Relaxed structures: TiTa2AlC2

In TiTa2AlC2, one Al atom in 8 was replaced by Si or Sn. All runs used one cell of 48 atoms, in which the atoms and the lattice relaxed.

TiTa2AlC2 (P63/mmc), relaxed in r2SCAN:
{"group": "P6_3/mmc", "cell": {"a": 3.083, "c": 18.824}, "sites": [["Al", "2b", 0, 0, 0.25], ["C", "4f", "1/3", "2/3", 0.5678], ["Ta", "4f", "1/3", "2/3", 0.1317], ["Ti", "2a", 0, 0, 0]]}

TiTa2AlC2 (P63/mmc), relaxed in PBEsol:
{"group": "P6_3/mmc", "cell": {"a": 3.068, "c": 18.724}, "sites": [["Al", "2b", 0, 0, 0.25], ["C", "4f", "1/3", "2/3", 0.0673], ["Ta", "4f", "1/3", "2/3", 0.6313], ["Ti", "2a", 0, 0, 0]]}

TiTa2AlC2 (P63/mmc), relaxed in HSE06:
{"group": "P6_3/mmc", "cell": {"a": 3.074, "c": 18.771}, "sites": [["Al", "2b", 0, 0, 0.25], ["C", "4f", "1/3", "2/3", 0.0672], ["Ta", "4f", "1/3", "2/3", 0.6314], ["Ti", "2a", 0, 0, 0]]}

TiTa2AlC2 (P63/mmc), relaxed in HISS:
{"group": "P6_3/mmc", "cell": {"a": 3.062, "c": 18.727}, "sites": [["Al", "2b", 0, 0, 0.25], ["C", "4f", "1/3", "2/3", 0.0671], ["Ta", "4f", "1/3", "2/3", 0.6315], ["Ti", "2a", 0, 0, 0]]}

Si substituting for Al in TiTa2AlC2 (P63/mmc), 1 in 8, relaxed in r2SCAN:
{"group": "P-6m2", "cell": {"a": 6.161, "c": 18.741}, "sites": [["Al", "1b", 0, 0, 0.5], ["Al", "3j", 0.5031, 0.0062, 0], ["Al", "3k", 0.0002, 0.5001, 0.5], ["C", "2h", "1/3", "2/3", 0.1802], ["C", "2i", "2/3", "1/3", 0.3168], ["C", "6n", 0.1667, 0.3334, 0.3166], ["C", "6n", 0.3322, 0.1661, 0.1808], ["Si", "1a", 0, 0, 0], ["Ta", "2h", "1/3", "2/3", 0.3811], ["Ta", "2i", "2/3", "1/3", 0.1175], ["Ta", "6n", 0.1658, 0.3315, 0.1153], ["Ta", "6n", 0.3334, 0.1667, 0.3811], ["Ti", "2g", 0, 0, 0.2488], ["Ti", "6n", 0.001, 0.5005, 0.2486]]}

Si substituting for Al in TiTa2AlC2 (P63/mmc), 1 in 8, relaxed in PBEsol:
{"group": "P-6m2", "cell": {"a": 6.133, "c": 18.639}, "sites": [["Al", "1b", 0, 0, 0.5], ["Al", "3j", 0.503, 0.006, 0], ["Al", "3k", 0.0001, 0.5, 0.5], ["C", "2h", "1/3", "2/3", 0.1806], ["C", "2i", "2/3", "1/3", 0.3164], ["C", "6n", 0.1667, 0.3333, 0.3163], ["C", "6n", 0.3322, 0.1661, 0.1813], ["Si", "1a", 0, 0, 0], ["Ta", "2h", "1/3", "2/3", 0.3807], ["Ta", "2i", "2/3", "1/3", 0.118], ["Ta", "6n", 0.1657, 0.3315, 0.1159], ["Ta", "6n", 0.3334, 0.1667, 0.3806], ["Ti", "2g", 0, 0, 0.2488], ["Ti", "6n", 0.001, 0.5005, 0.2486]]}

Si substituting for Al in TiTa2AlC2 (P63/mmc), 1 in 8, relaxed in HSE06:
{"group": "P-6m2", "cell": {"a": 6.14, "c": 18.695}, "sites": [["Al", "1b", 0, 0, 0.5], ["Al", "3j", 0.5032, 0.0064, 0], ["Al", "3k", 0.0001, 0.5, 0.5], ["C", "2h", "1/3", "2/3", 0.1807], ["C", "2i", "2/3", "1/3", 0.3162], ["C", "6n", 0.1667, 0.3334, 0.316], ["C", "6n", 0.3322, 0.1661, 0.1814], ["Si", "1a", 0, 0, 0], ["Ta", "2h", "1/3", "2/3", 0.3809], ["Ta", "2i", "2/3", "1/3", 0.1178], ["Ta", "6n", 0.1657, 0.3315, 0.1155], ["Ta", "6n", 0.3334, 0.1667, 0.3809], ["Ti", "2g", 0, 0, 0.2489], ["Ti", "6n", 0.0011, 0.5006, 0.2485]]}

Si substituting for Al in TiTa2AlC2 (P63/mmc), 1 in 8, relaxed in HISS:
{"group": "P-6m2", "cell": {"a": 6.117, "c": 18.65}, "sites": [["Al", "1b", 0, 0, 0.5], ["Al", "3j", 0.5034, 0.0067, 0], ["Al", "3k", 0.5, 0.0001, 0.5], ["C", "2h", "1/3", "2/3", 0.1808], ["C", "2i", "2/3", "1/3", 0.316], ["C", "6n", 0.1667, 0.3334, 0.3158], ["C", "6n", 0.3322, 0.1661, 0.1815], ["Si", "1a", 0, 0, 0], ["Ta", "2h", "1/3", "2/3", 0.381], ["Ta", "2i", "2/3", "1/3", 0.1177], ["Ta", "6n", 0.1657, 0.3314, 0.1152], ["Ta", "6n", 0.3334, 0.1667, 0.3809], ["Ti", "2g", 0, 0, 0.2488], ["Ti", "6n", 0.0013, 0.5006, 0.2485]]}

Sn substituting for Al in TiTa2AlC2 (P63/mmc), 1 in 8, relaxed in r2SCAN:
{"group": "P-6m2", "cell": {"a": 6.171, "c": 18.913}, "sites": [["Al", "1b", 0, 0, 0.5], ["Al", "3j", 0.0014, 0.5007, 0], ["Al", "3k", 0.0002, 0.5001, 0.5], ["C", "2h", "1/3", "2/3", 0.1841], ["C", "2i", "2/3", "1/3", 0.3187], ["C", "6n", 0.1666, 0.3333, 0.3186], ["C", "6n", 0.3335, 0.1667, 0.1836], ["Sn", "1a", 0, 0, 0], ["Ta", "2h", "1/3", "2/3", 0.3823], ["Ta", "2i", "2/3", "1/3", 0.119], ["Ta", "6n", 0.1676, 0.3351, 0.1203], ["Ta", "6n", 0.3333, 0.1667, 0.3823], ["Ti", "2g", 0, 0, 0.2514], ["Ti", "6n", 0.5003, 0.0005, 0.2512]]}

Sn substituting for Al in TiTa2AlC2 (P63/mmc), 1 in 8, relaxed in PBEsol:
{"group": "P-6m2", "cell": {"a": 6.144, "c": 18.802}, "sites": [["Al", "1b", 0, 0, 0.5], ["Al", "3j", 0.0005, 0.5003, 0], ["Al", "3k", 0.0002, 0.5001, 0.5], ["C", "2h", "1/3", "2/3", 0.1845], ["C", "2i", "2/3", "1/3", 0.3183], ["C", "6n", 0.1666, 0.3333, 0.3181], ["C", "6n", 0.3335, 0.1667, 0.184], ["Sn", "1a", 0, 0, 0], ["Ta", "2h", "1/3", "2/3", 0.3818], ["Ta", "2i", "2/3", "1/3", 0.1196], ["Ta", "6n", 0.1675, 0.335, 0.1207], ["Ta", "6n", 0.3333, 0.1666, 0.3818], ["Ti", "2g", 0, 0, 0.2513], ["Ti", "6n", 0.5002, 0.0004, 0.2512]]}

Sn substituting for Al in TiTa2AlC2 (P63/mmc), 1 in 8, relaxed in HSE06:
{"group": "P-6m2", "cell": {"a": 6.15, "c": 18.867}, "sites": [["Al", "1b", 0, 0, 0.5], ["Al", "3j", 0.0006, 0.5003, 0], ["Al", "3k", 0.0001, 0.5001, 0.5], ["C", "2h", "1/3", "2/3", 0.1846], ["C", "2i", "2/3", "1/3", 0.3182], ["C", "6n", 0.1667, 0.3333, 0.318], ["C", "6n", 0.3334, 0.1667, 0.1842], ["Sn", "1a", 0, 0, 0], ["Ta", "2h", "1/3", "2/3", 0.3821], ["Ta", "2i", "2/3", "1/3", 0.1195], ["Ta", "6n", 0.1674, 0.3349, 0.1205], ["Ta", "6n", 0.3333, 0.1667, 0.3821], ["Ti", "2g", 0, 0, 0.2515], ["Ti", "6n", 0.5002, 0.0004, 0.2513]]}

Sn substituting for Al in TiTa2AlC2 (P63/mmc), 1 in 8, relaxed in HISS:
{"group": "P-6m2", "cell": {"a": 6.127, "c": 18.818}, "sites": [["Al", "1b", 0, 0, 0.5], ["Al", "3j", 0.0002, 0.5001, 0], ["Al", "3k", 0, 0.5, 0.5], ["C", "2h", "1/3", "2/3", 0.1846], ["C", "2i", "2/3", "1/3", 0.318], ["C", "6n", 0.1667, 0.3333, 0.3178], ["C", "6n", 0.3334, 0.1667, 0.1844], ["Sn", "1a", 0, 0, 0], ["Ta", "2h", "1/3", "2/3", 0.3822], ["Ta", "2i", "2/3", "1/3", 0.1194], ["Ta", "6n", 0.1674, 0.3347, 0.1204], ["Ta", "6n", 0.3333, 0.1667, 0.3822], ["Ti", "2g", 0, 0, 0.2515], ["Ti", "6n", 0.5001, 0.0003, 0.2512]]}
